Trigonal Nb3TaTiMo2 from first principles

Nb3TaTiMo2 was modelled from Nb3W2Mo2 (R-3m) by replacing W by Ru, then replacing Ru by Ta, then making a 1 + 1 superlattice of Ta and Ti (0001) planes (on the ordered crystal's own axes).

We optimised the atoms and lattice with plane-wave r2SCAN in our DFT code, keeping the symmetry. For comparison we relaxed it with the hybrid HSE06 (our DFT code), PBEsol (our DFT code) and the machine-learned potential PET-OMat-S.

Computing times, on virtual CPUs of a shared AMD EPYC server
Method | k-points | One run
r2SCAN (our DFT code) | 10×10×10 | 2.3 min on 1 CPU
r2SCAN (GPAW) | 10×10×10 | not given
PBEsol (our DFT code) | 10×10×10 | 82 s on 1 CPU
r2SCAN+D3(BJ) (our DFT code) | 10×10×10 | 85 s on 1 CPU
HSE06 (our DFT code) | 10×10×10 | 82 s on 16 CPUs
HISS (our DFT code) | 10×10×10 | 2 min on 16 CPUs
PET-OMat-S | n/a | under 1 s on 1 CPU
One run is the wall time to compute the 7-atom cell from scratch, at fixed geometry with those k-points, plus any analysis of its bands, orbitals and charges, which differs between methods.

HSE06 tends to make a metal's bands too wide and its moments too large, so a GGA is often nearer to measurement. The density of states is a broadened average over interpolated bands, and can be 20% or more from the value at the Fermi level itself.

The crystal is trigonal (R3m). Its primitive cell in POSCAR format:
Nb3TaTiMo2
1.0
4.612 0 0
-2.306 3.9941 0
-2.306 1.3314 6.481
Nb Mo Ti Ta
3 2 1 1
Direct
0.0008 0.9992 0.0025
0.148 0.852 0.4441
0.8515 0.1485 0.5544
0.2851 0.7149 0.8553
0.7154 0.2846 0.1463
0.4239 0.5761 0.2716
0.5753 0.4247 0.7258

At 0 K, PBEsol finds no imaginary vibration at the zone centre.

Formation energy (eV/atom): r2SCAN gives −0.079, HSE06 gives −0.078, PBEsol gives −0.080, PET-OMat-S gives −0.067
Volume per atom (Å³): r2SCAN gives 17.05, HSE06 gives 16.94, PBEsol gives 16.61, PET-OMat-S gives 17.28
Bulk modulus (GPa): PET-OMat-S gives 179
Density of states within 0.4 eV of E_F (states/eV per atom): r2SCAN gives 1.03, HSE06 gives 0.81, PBEsol gives 1.09

It has no band gap in r2SCAN. It has none in HSE06 or HISS either.